Monoclinic C8H4As2 from first principles

C8H4As2 was modelled from C8H4N2 (P21/c) by replacing N by As.

Method
Structure relaxed by HSE06+D3 in the program VASP. Also run on that structure: r2SCAN+D4 (VASP) and TASK (VASP). Relaxed separately: r2SCAN+D3(BJ) (our DFT code).

Computing times, on virtual CPUs of a shared AMD EPYC server
Method | k-points | One run
HSE06+D3 (VASP) | 4×2×2 | not given
r2SCAN+D3(BJ) (our DFT code) | 8×4×3 | 1.7 min on 2 CPUs
r2SCAN+D4 (VASP) | 8×4×3 | not given
TASK (VASP) | 8×4×3 | not given
DSH (our DFT code) | 5×2×2 | 2.6 min on 2 CPUs
One run is the wall time to compute the 28-atom cell from scratch, at fixed geometry with those k-points, plus any analysis of its bands, orbitals and charges, which differs between methods. One run of DSH (our DFT code) leaves out the run for its permittivity. Semilocal runs correct the energies, forces and stresses of HSE06+D3 (VASP) for a coarse k-mesh, and a single run's time leaves them out.

The formation energy's elemental references include diamond-cubic C. HSE06+D3 (VASP): In tests on layered crystals, this functional mostly had a layer's own lattice within 1%, but put the layers 2 to 3% too far apart. TASK is a meta-GGA for band gaps, whose exchange depends strongly on the kinetic energy density, with LDA correlation. The HSE06+D3 k-mesh is coarse, which can put its gap about 0.05 eV off.

Properties
Property | Method and value
Band gap (eV) | HSE06+D3 gives 2.31, r2SCAN+D3(BJ) gives 1.61, r2SCAN+D4 gives 1.84, TASK gives 2.19
Formation energy (eV/atom) | r2SCAN+D3(BJ) gives 0.368
Volume per atom (Å³) | HSE06+D3 gives 15.78, r2SCAN+D3(BJ) gives 14.79
Harmonic-mean electron mass (m_e) | r2SCAN+D3(BJ) gives 1.329
Harmonic-mean hole mass (m_e) | HSE06+D3 gives 1.64, r2SCAN+D3(BJ) gives 1.34, r2SCAN+D4 gives 1.66, TASK gives 2.05

In HSE06+D3 the valence edge is mainly C p and As p; the conduction edge is mainly C p and As p. The hybrid DSH in our DFT code disagrees on the band gap, giving 3.06 eV.

Stability
In r2SCAN+D3(BJ) it is unstable against its elements.

Structure
Monoclinic, P21/c (No. 14), with a = 4.419 Å, b = 8.210 Å, c = 12.536 Å, β = 103.7°
H 4e (0.284, 0.178, 0.3972), 4e (0.065, 0.918, 0.3170)
C 4e (0.257, 0.204, 0.0929), 4e (0.126, 0.352, 0.0461), 4e (0.158, 0.100, 0.4416), 4e (0.035, 0.955, 0.3967)
As 4e (0.417, 0.029, 0.1432)